Relaxed structures: YAlO2S

In YAlO2S, a fraction x of the Al atoms was replaced by Ga. Every composition used one cell of 10 atoms with 2 of these sites, and the atoms and the lattice relaxed.

YAlO2S (P4mm), relaxed in rev-vdW-DF2 (VASP):
{"group": "P4mm", "cell": {"a": 3.656, "c": 5.47}, "sites": [["Al", "1b", 0.5, 0.5, 0.349], ["O", "2c", 0, 0.5, 0.252], ["S", "1b", 0.5, 0.5, 0.7671], ["Y", "1a", 0, 0, 0.0043]]}

YAlO2S (P4mm), relaxed in BEEF-vdW (VASP):
{"group": "P4mm", "cell": {"a": 3.677, "c": 5.518}, "sites": [["Al", "1a", 0, 0, 0.3503], ["O", "2c", 0, 0.5, 0.2519], ["S", "1a", 0, 0, 0.7651], ["Y", "1b", 0.5, 0.5, 0.0051]]}

YAlO2S (P4mm), relaxed in WC (SIESTA):
{"group": "P4mm", "cell": {"a": 3.658, "c": 5.436}, "sites": [["Al", "1b", 0.5, 0.5, 0.3485], ["O", "2c", 0, 0.5, 0.2512], ["S", "1b", 0.5, 0.5, 0.7706], ["Y", "1a", 0, 0, 0.0028]]}

Y2AlGaO4S2 (I4mm), relaxed in PBEsol (our DFT code):
{"group": "I4mm", "cell": {"a": 5.199, "c": 10.961}, "sites": [["Al", "2a", 0, 0, 0.6742], ["Ga", "2a", 0, 0, 0.1817], ["O", "8c", 0.2456, 0.2456, 0.6229], ["S", "2a", 0, 0, 0.3866], ["S", "2a", 0, 0, 0.8832], ["Y", "4b", 0, 0.5, 0.0035]]}

Y2AlGaO4S2 (I4mm), relaxed in r2SCAN (our DFT code):
{"group": "I4mm", "cell": {"a": 5.214, "c": 11.037}, "sites": [["Al", "2a", 0, 0, 0.6743], ["Ga", "2a", 0, 0, 0.1813], ["O", "8c", 0.2454, 0.2454, 0.6236], ["S", "2a", 0, 0, 0.3846], ["S", "2a", 0, 0, 0.8817], ["Y", "4b", 0, 0.5, 0.0041]]}

Y2AlGaO4S2 (I4mm), relaxed in rev-vdW-DF2 (VASP):
{"group": "I4mm", "cell": {"a": 5.225, "c": 11.042}, "sites": [["Al", "2a", 0, 0, 0.675], ["Ga", "2a", 0, 0, 0.1826], ["O", "8c", 0.2452, 0.2452, 0.6228], ["S", "2a", 0, 0, 0.3862], ["S", "2a", 0, 0, 0.8825], ["Y", "4b", 0, 0.5, 0.0035]]}

Y2AlGaO4S2 (I4mm), relaxed in BEEF-vdW (VASP):
{"group": "I4mm", "cell": {"a": 5.264, "c": 11.151}, "sites": [["Al", "2a", 0, 0, 0.6754], ["Ga", "2a", 0, 0, 0.1834], ["O", "8c", 0.2448, 0.2448, 0.6226], ["S", "2a", 0, 0, 0.3855], ["S", "2a", 0, 0, 0.8812], ["Y", "4b", 0, 0.5, 0.0042]]}

Y2AlGaO4S2 (I4mm), relaxed in r2SCAN+rVV10 (our DFT code):
{"group": "I4mm", "cell": {"a": 5.202, "c": 10.995}, "sites": [["Al", "2a", 0, 0, 0.6742], ["Ga", "2a", 0, 0, 0.1812], ["O", "8c", 0.2455, 0.2455, 0.6237], ["S", "2a", 0, 0, 0.3849], ["S", "2a", 0, 0, 0.882], ["Y", "4b", 0, 0.5, 0.0037]]}

Y2AlGaO4S2 (I4mm), relaxed in WC (SIESTA):
{"group": "I4mm", "cell": {"a": 5.225, "c": 11.0}, "sites": [["Al", "2a", 0, 0, 0.6752], ["Ga", "2a", 0, 0, 0.1833], ["O", "8c", 0.2455, 0.2455, 0.622], ["S", "2a", 0, 0, 0.3883], ["S", "2a", 0, 0, 0.884], ["Y", "4b", 0, 0.5, 0.0029]]}

YGaO2S (P4mm), relaxed in HSE06 (our DFT code):
{"group": "P4mm", "cell": {"a": 3.718, "c": 5.562}, "sites": [["Ga", "1a", 0, 0, 0.3629], ["O", "2c", 0, 0.5, 0.2409], ["S", "1a", 0, 0, 0.768], ["Y", "1b", 0.5, 0.5, 0.0117]]}

YGaO2S (P4mm), relaxed in rev-vdW-DF2 (VASP):
{"group": "P4mm", "cell": {"a": 3.733, "c": 5.57}, "sites": [["Ga", "1a", 0, 0, 0.3659], ["O", "2c", 0, 0.5, 0.2393], ["S", "1a", 0, 0, 0.7707], ["Y", "1b", 0.5, 0.5, 0.0092]]}

YGaO2S (P4mm), relaxed in BEEF-vdW (VASP):
{"group": "P4mm", "cell": {"a": 3.766, "c": 5.63}, "sites": [["Ga", "1a", 0, 0, 0.3671], ["O", "2c", 0, 0.5, 0.2386], ["S", "1a", 0, 0, 0.7686], ["Y", "1b", 0.5, 0.5, 0.0114]]}

YGaO2S (P4mm), relaxed in r2SCAN+rVV10 (our DFT code):
{"group": "P4mm", "cell": {"a": 3.714, "c": 5.536}, "sites": [["Ga", "1b", 0.5, 0.5, 0.363], ["O", "2c", 0, 0.5, 0.2419], ["S", "1b", 0.5, 0.5, 0.7684], ["Y", "1a", 0, 0, 0.0093]]}

YGaO2S (P4mm), relaxed in WC (SIESTA):
{"group": "P4mm", "cell": {"a": 3.732, "c": 5.554}, "sites": [["Ga", "1a", 0, 0, 0.3673], ["O", "2c", 0, 0.5, 0.2373], ["S", "1a", 0, 0, 0.7746], ["Y", "1b", 0.5, 0.5, 0.0079]]}
